ZrPbS4 (P3m1)

This crystal was modelled from ZrSnS4 (P3m1; itself made from SnS2 by substitution) by replacing Sn by Pb.

Method
We optimised the atoms and lattice with plane-wave rev-vdW-DF2 in VASP, keeping the symmetry. We then ran the hybrid PBE0@PBE (GPAW) and rSCAN (VASP) on the result.

Computing times, on virtual CPUs of a shared server
Method | k-points | One run
rev-vdW-DF2 (VASP) | 11×11×2 | not given
rSCAN (VASP) | 11×11×2 | not given
PBE0@PBE (GPAW) | 6×6×1 | 3.9 min on 4 CPUs
One run is the wall time to compute the 12-atom cell from scratch, at fixed geometry with those k-points, plus any analysis of its bands, orbitals and charges, which differs between methods.

The PBE0@PBE k-mesh misses a band edge, which was reached by a step of 0.08 eV along the rev-vdW-DF2 bands. Spin-orbit coupling is left out of the properties listed below, though the crystal holds Pb. The formation energy's elemental references include the S8 molecule.

Structure
The crystal is trigonal (P3m1). Its primitive cell in POSCAR format:
ZrPbS4
1.0
3.2425 0 -1.8721
-3.2425 0 -1.8721
0 23.2665 0
S Zr Pb
8 2 2
Direct
0.3333 0.6667 0.6224
0.6667 0.3333 0.867
0 0 0.0039
0 0 0.7596
0.3333 0.6667 0.1262
0.6667 0.3333 0.3757
0 0 0.4975
0 0 0.248
0.6667 0.3333 0.1871
0.3333 0.6667 0.4366
0.6667 0.3333 0.6905
0.3333 0.6667 0.9356

Zr has 6 S at 2.58 Å; Pb has 6 S at 2.68 to 2.69 Å.

Properties
Property | Method and value
Band gap (eV) | rev-vdW-DF2 gives 0.31, PBE0@PBE gives 1.51, rSCAN gives 0.50
Formation energy (eV/atom) | rev-vdW-DF2 gives −0.891
Volume per atom (Å³) | rev-vdW-DF2 gives 23.54

In rev-vdW-DF2 the gap is indirect; the valence edge is mainly S p; the conduction edge is mainly S p and Pb s.